Relaxed structures: NiMoO4

In NiMoO4, one Ni atom in 4 (site 1 of 2) was replaced by Ru or Cd. All runs used one cell of 24 atoms, in which the atoms and the lattice relaxed.

Ru substituting for Ni (site 1 of 2) in NiMoO4 (C2/m), 1 in 4, spin-polarized, relaxed in HSE06 (VASP):
24
Lattice="4.7946 -4.387 -0.0253 4.7946 4.387 -0.0253 -3.1501 0 7.0311" pbc="T T T"
Ru 4.795 -2.764 -0.025
Ni 4.795 2.743 -0.025
O 1.241 -0.006 0.432
O 6.074 -1.336 0.483
O 6.107 1.359 0.523
Mo 7.059 -0.005 0.936
O 3.941 -3.056 1.836
O 3.939 3.064 1.827
Ni 0.704 -0.012 2.42
O 6.825 -0.011 2.848
O 1.986 -1.426 2.956
O 1.982 1.436 2.952
Mo 3.22 -2.483 3.49
Mo 3.22 2.488 3.49
O 4.453 -1.426 4.024
O 4.457 1.436 4.028
O -0.386 -0.011 4.132
Ni 5.735 -0.012 4.56
O 2.498 -3.056 5.145
O 2.5 3.064 5.154
Mo -0.62 -0.005 6.044
O 0.365 -1.336 6.498
O 5.198 -0.006 6.548
O 0.332 1.359 6.457

Ru substituting for Ni (site 1 of 2) in NiMoO4 (C2/m), 1 in 4, spin-polarized, relaxed in PBEsol (VASP):
24
Lattice="4.737 -4.3258 -0.0436 4.737 4.3258 -0.0436 -3.1391 0 7.057" pbc="T T T"
Ru 4.737 -2.734 -0.044
Ni 4.737 2.703 -0.044
O 5.971 -1.355 0.46
O 1.203 0 0.467
O 6.019 1.386 0.497
Mo 6.982 0.001 0.916
O 3.904 -3.004 1.782
O 3.897 3.028 1.794
Ni 0.695 -0.029 2.433
O 1.918 -1.396 2.949
O 6.735 0.005 2.85
O 1.912 1.388 2.935
Mo 3.167 -2.472 3.485
Mo 3.167 2.453 3.485
O 4.417 -1.396 4.021
O 4.423 1.388 4.035
O -0.4 0.005 4.12
Ni 5.64 -0.029 4.537
O 2.431 -3.004 5.188
O 2.438 3.028 5.176
Mo -0.647 0.001 6.054
O 0.364 -1.355 6.509
O 5.132 0 6.503
O 0.316 1.386 6.473

Ru substituting for Ni (site 1 of 2) in NiMoO4 (C2/m), 1 in 4, spin-polarized, relaxed in r2SCAN (VASP):
24
Lattice="4.7803 -4.3774 -0.0258 4.7803 4.3774 -0.0258 -3.1415 0 7.0393" pbc="T T T"
Ru 4.78 -2.757 -0.026
Ni 4.78 2.744 -0.026
O 6.032 -1.353 0.479
O 1.228 -0.006 0.452
O 6.074 1.388 0.518
Mo 7.028 0.002 0.939
O 3.94 -3.053 1.821
O 3.939 3.053 1.82
Ni 0.701 -0.019 2.424
O 6.797 -0.006 2.864
O 1.955 1.409 2.941
O 1.96 -1.406 2.952
Mo 3.21 -2.472 3.494
Mo 3.21 2.467 3.494
O 4.459 -1.406 4.036
O 4.465 1.409 4.046
O -0.378 -0.006 4.124
Ni 5.719 -0.019 4.564
O 2.479 -3.053 5.166
O 2.48 3.053 5.168
Mo -0.608 0.002 6.049
O 0.387 -1.353 6.508
O 5.191 -0.006 6.536
O 0.345 1.388 6.47

Cd substituting for Ni (site 1 of 2) in NiMoO4 (C2/m), 1 in 4, spin-polarized, relaxed in HSE06 (VASP):
24
Lattice="4.8516 -4.5311 0.03 4.8516 4.5311 0.03 -3.1052 0 7.0596" pbc="T T T"
Cd 4.852 -2.701 0.03
Ni 4.852 2.833 0.03
O 1.302 -0.119 0.398
O 6.238 1.426 0.565
O 6.221 -1.272 0.797
Mo 7.189 0.093 1.082
O 4.007 -3.238 1.947
O 4.071 3.144 1.971
Ni 0.762 -0.063 2.447
O 2.063 -1.518 3.019
O 6.939 0.085 2.969
O 2.087 1.441 2.961
Mo 3.299 -2.585 3.56
Mo 3.299 2.495 3.56
O 4.535 -1.518 4.101
O -0.341 0.085 4.151
O 4.511 1.441 4.159
Ni 5.836 -0.063 4.673
O 2.527 3.144 5.148
O 2.591 -3.238 5.173
Mo -0.591 0.093 6.038
O 0.377 -1.272 6.323
O 0.36 1.426 6.555
O 5.296 -0.119 6.721

Cd substituting for Ni (site 1 of 2) in NiMoO4 (C2/m), 1 in 4, spin-polarized, relaxed in PBEsol (VASP):
24
Lattice="4.7839 -4.4445 0.0037 4.7839 4.4445 0.0037 -3.1006 0 7.1074" pbc="T T T"
Cd 4.784 -2.673 0.004
Ni 4.784 2.763 0.004
O 1.283 -0.142 0.429
O 6.126 1.423 0.534
O 6.138 -1.306 0.815
Mo 7.111 0.084 1.052
O 3.961 -3.172 1.932
O 4.014 3.102 1.912
Ni 0.741 -0.046 2.452
O 1.983 -1.448 2.995
O 6.837 0.062 2.978
O 2.004 1.414 2.963
Mo 3.234 -2.524 3.557
Mo 3.234 2.491 3.557
O 4.484 -1.448 4.12
O -0.369 0.062 4.137
O 4.464 1.414 4.151
Ni 5.726 -0.046 4.662
O 2.506 -3.172 5.183
O 2.454 3.102 5.203
Mo -0.644 0.084 6.063
O 0.33 -1.306 6.3
O 0.341 1.423 6.581
O 5.185 -0.142 6.686

Cd substituting for Ni (site 1 of 2) in NiMoO4 (C2/m), 1 in 4, spin-polarized, relaxed in r2SCAN (VASP):
24
Lattice="4.8221 -4.5167 0.0243 4.8221 4.5167 0.0243 -3.0947 0 7.0758" pbc="T T T"
Cd 4.822 -2.722 0.024
Ni 4.822 2.823 0.024
O 1.296 -0.133 0.413
O 6.182 1.445 0.551
O 6.16 -1.288 0.807
Mo 7.136 0.092 1.076
O 3.992 -3.227 1.948
O 4.053 3.138 1.954
Ni 0.756 -0.057 2.447
O 2.024 -1.487 3.006
O 6.884 0.078 2.978
O 2.048 1.424 2.954
Mo 3.275 -2.558 3.562
Mo 3.275 2.488 3.562
O 4.526 -1.487 4.119
O -0.335 0.078 4.147
O 4.501 1.424 4.171
Ni 5.793 -0.057 4.678
O 2.557 -3.227 5.176
O 2.497 3.138 5.171
Mo -0.586 0.092 6.048
O 0.39 -1.288 6.318
O 0.367 1.445 6.573
O 5.254 -0.133 6.711
